Relaxed structures: Pt2Zn4AlSi

Films of Pt2Zn4AlSi with (11-20) faces were cut to different thicknesses. Each has the bulk's composition, and bare surfaces. Indices refer to the conventional cell of the ordered crystal (P-6m2). The in-plane lattice was held at the bulk's, and all atoms relaxed.

The (11-20) surface of Pt2Zn4AlSi (P-6m2), 4.2 Å film, relaxed in r2SCAN:
16
Lattice="8.028 0 0 0 7.2498 0 0 0 15.0885" pbc="T T F"
Al 0 5.955 6.305
Si 4.014 6.139 6.426
Zn 1.413 1.286 6.548
Zn 6.615 1.286 6.548
Zn 2.579 3.563 6.507
Zn 5.449 3.563 6.507
Pt 4.014 1.247 6.688
Pt 0 3.541 6.676
Pt 4.014 4.872 8.4
Pt 0 7.166 8.412
Zn 1.413 4.911 8.541
Zn 6.615 4.911 8.541
Zn 2.579 7.188 8.582
Zn 5.449 7.188 8.582
Si 4.014 2.514 8.662
Al 0 2.33 8.783

The (11-20) surface of Pt2Zn4AlSi (P-6m2), 4.2 Å film, relaxed in PBEsol:
16
Lattice="7.9715 0 0 0 7.2345 0 0 0 15.0885" pbc="T T F"
Al 0 5.967 6.308
Si 3.986 6.085 6.439
Zn 2.58 3.567 6.494
Zn 5.391 3.567 6.494
Zn 1.4 1.286 6.56
Zn 6.572 1.286 6.56
Pt 3.986 1.229 6.65
Pt 0 3.539 6.653
Pt 3.986 4.846 8.438
Pt 0 7.156 8.436
Zn 1.4 4.903 8.529
Zn 6.572 4.903 8.529
Si 3.986 2.468 8.65
Zn 2.58 7.185 8.594
Zn 5.391 7.185 8.594
Al 0 2.349 8.78

The (11-20) surface of Pt2Zn4AlSi (P-6m2), 6.3 Å film, relaxed in r2SCAN:
24
Lattice="8.028 0 0 0 7.2498 0 0 0 17.1771" pbc="T T F"
Zn 2.623 3.624 6.431
Zn 5.405 3.624 6.431
Al 0 5.999 6.406
Si 4.014 6.075 6.438
Zn 1.408 1.272 6.489
Zn 6.62 1.272 6.489
Pt 0 3.57 6.559
Pt 4.014 1.212 6.682
Al 0 2.365 8.589
Si 4.014 2.509 8.589
Zn 1.389 4.818 8.589
Zn 6.639 4.818 8.589
Pt 4.014 4.916 8.589
Pt 0 7.156 8.589
Zn 2.58 7.185 8.589
Zn 5.448 7.185 8.589
Pt 4.014 1.212 10.496
Pt 0 3.57 10.618
Zn 1.408 1.272 10.689
Zn 6.62 1.272 10.689
Zn 2.623 3.624 10.746
Zn 5.405 3.624 10.746
Si 4.014 6.075 10.739
Al 0 5.999 10.771

The (11-20) surface of Pt2Zn4AlSi (P-6m2), 6.3 Å film, relaxed in PBEsol:
24
Lattice="7.9715 0 0 0 7.2345 0 0 0 17.1771" pbc="T T F"
Zn 2.607 3.622 6.446
Zn 5.364 3.622 6.446
Al 0 5.99 6.393
Si 3.986 6.055 6.43
Zn 1.397 1.265 6.501
Zn 6.574 1.265 6.501
Pt 0 3.558 6.554
Pt 3.986 1.209 6.677
Al 0 2.358 8.589
Si 3.986 2.505 8.589
Zn 1.376 4.808 8.589
Zn 6.595 4.808 8.589
Pt 3.986 4.915 8.589
Pt 0 7.133 8.589
Zn 2.567 7.175 8.589
Zn 5.404 7.175 8.589
Pt 3.986 1.209 10.5
Pt 0 3.558 10.623
Zn 1.397 1.265 10.676
Zn 6.574 1.265 10.676
Zn 2.607 3.622 10.731
Zn 5.364 3.622 10.731
Si 3.986 6.055 10.748
Al 0 5.99 10.784

The (11-20) surface of Pt2Zn4AlSi (P-6m2), 8.4 Å film, relaxed in r2SCAN:
32
Lattice="8.028 0 0 0 7.2498 0 0 0 19.2656" pbc="T T F"
Al 0 5.887 6.356
Zn 1.42 1.3 6.519
Zn 6.608 1.3 6.519
Zn 2.607 3.594 6.452
Zn 5.421 3.594 6.452
Si 4.014 6.155 6.496
Pt 0 3.51 6.618
Pt 4.014 1.258 6.744
Pt 0 7.23 8.438
Zn 1.377 4.812 8.541
Zn 6.651 4.812 8.541
Pt 4.014 4.878 8.578
Zn 2.564 7.215 8.6
Zn 5.464 7.215 8.6
Al 0 2.415 8.73
Si 4.014 2.49 8.68
Al 0 6.04 10.536
Si 4.014 6.115 10.586
Zn 1.377 1.187 10.725
Zn 6.651 1.187 10.725
Pt 4.014 1.253 10.687
Zn 2.564 3.59 10.665
Zn 5.464 3.59 10.665
Pt 0 3.605 10.827
Pt 4.014 4.882 12.521
Pt 0 7.135 12.648
Zn 1.42 4.925 12.747
Zn 6.608 4.925 12.747
Si 4.014 2.53 12.77
Zn 2.607 7.219 12.814
Zn 5.421 7.219 12.814
Al 0 2.263 12.91

The (11-20) surface of Pt2Zn4AlSi (P-6m2), 8.4 Å film, relaxed in PBEsol:
32
Lattice="7.9715 0 0 0 7.2345 0 0 0 19.2656" pbc="T T F"
Al 0 5.889 6.345
Zn 1.407 1.295 6.531
Zn 6.564 1.295 6.531
Zn 2.6 3.594 6.455
Zn 5.372 3.594 6.455
Si 3.986 6.114 6.491
Pt 0 3.503 6.612
Pt 3.986 1.242 6.728
Pt 0 7.203 8.441
Zn 1.37 4.802 8.534
Zn 6.601 4.802 8.534
Pt 3.986 4.878 8.602
Zn 2.554 7.209 8.606
Zn 5.418 7.209 8.606
Al 0 2.402 8.725
Si 3.986 2.492 8.657
Al 0 6.019 10.54
Si 3.986 6.109 10.609
Zn 1.37 1.185 10.732
Zn 6.601 1.185 10.732
Pt 3.986 1.26 10.664
Zn 2.554 3.592 10.66
Zn 5.418 3.592 10.66
Pt 0 3.586 10.824
Pt 3.986 4.859 12.537
Zn 1.407 4.912 12.734
Zn 6.564 4.912 12.734
Pt 0 7.12 12.653
Si 3.986 2.496 12.775
Zn 2.6 7.212 12.811
Zn 5.372 7.212 12.811
Al 0 2.271 12.92

The (11-20) surface of Pt2Zn4AlSi (P-6m2), 10.4 Å film, relaxed in r2SCAN:
40
Lattice="8.028 0 0 0 7.2498 0 0 0 21.3541" pbc="T T F"
Zn 1.396 1.286 6.444
Zn 6.632 1.286 6.444
Zn 2.629 3.598 6.409
Zn 5.399 3.598 6.409
Al 0 6 6.362
Pt 0 3.569 6.546
Si 4.014 6.069 6.517
Pt 4.014 1.222 6.72
Zn 1.373 4.82 8.511
Zn 6.655 4.82 8.511
Al 0 2.391 8.605
Pt 0 7.202 8.567
Zn 2.571 7.211 8.569
Zn 5.457 7.211 8.569
Si 4.014 2.48 8.656
Pt 4.014 4.873 8.673
Zn 1.367 1.17 10.677
Pt 4.014 1.232 10.677
Zn 6.661 1.17 10.677
Pt 0 3.619 10.677
Zn 2.559 3.658 10.677
Zn 5.469 3.658 10.677
Al 0 6.031 10.677
Si 4.014 6.097 10.677
Al 0 2.391 12.749
Si 4.014 2.48 12.698
Pt 4.014 4.873 12.681
Zn 1.373 4.82 12.843
Zn 6.655 4.82 12.843
Pt 0 7.202 12.788
Zn 2.571 7.211 12.785
Zn 5.457 7.211 12.785
Pt 4.014 1.222 14.634
Pt 0 3.569 14.809
Si 4.014 6.069 14.837
Zn 1.396 1.286 14.91
Zn 6.632 1.286 14.91
Zn 2.629 3.598 14.945
Zn 5.399 3.598 14.945
Al 0 6 14.992

The (11-20) surface of Pt2Zn4AlSi (P-6m2), 10.4 Å film, relaxed in PBEsol:
40
Lattice="7.9715 0 0 0 7.2345 0 0 0 21.3541" pbc="T T F"
Zn 2.615 3.594 6.428
Zn 5.357 3.594 6.428
Al 0 5.99 6.357
Zn 1.387 1.28 6.464
Zn 6.584 1.28 6.464
Pt 0 3.558 6.545
Si 3.986 6.046 6.512
Pt 3.986 1.214 6.717
Zn 1.365 4.809 8.514
Zn 6.606 4.809 8.514
Al 0 2.381 8.606
Pt 0 7.179 8.567
Zn 2.558 7.203 8.579
Zn 5.413 7.203 8.579
Si 3.986 2.479 8.652
Pt 3.986 4.871 8.677
Zn 1.361 1.167 10.677
Pt 3.986 1.238 10.677
Zn 6.61 1.167 10.677
Pt 0 3.604 10.677
Zn 2.547 3.655 10.677
Zn 5.424 3.655 10.677
Al 0 6.012 10.677
Si 3.986 6.093 10.677
Al 0 2.381 12.748
Si 3.986 2.479 12.703
Pt 3.986 4.871 12.677
Zn 1.365 4.809 12.84
Zn 6.606 4.809 12.84
Pt 0 7.179 12.787
Zn 2.558 7.203 12.775
Zn 5.413 7.203 12.775
Pt 3.986 1.214 14.638
Pt 0 3.558 14.81
Si 3.986 6.046 14.842
Zn 1.387 1.28 14.89
Zn 6.584 1.28 14.89
Zn 2.615 3.594 14.926
Zn 5.357 3.594 14.926
Al 0 5.99 14.997
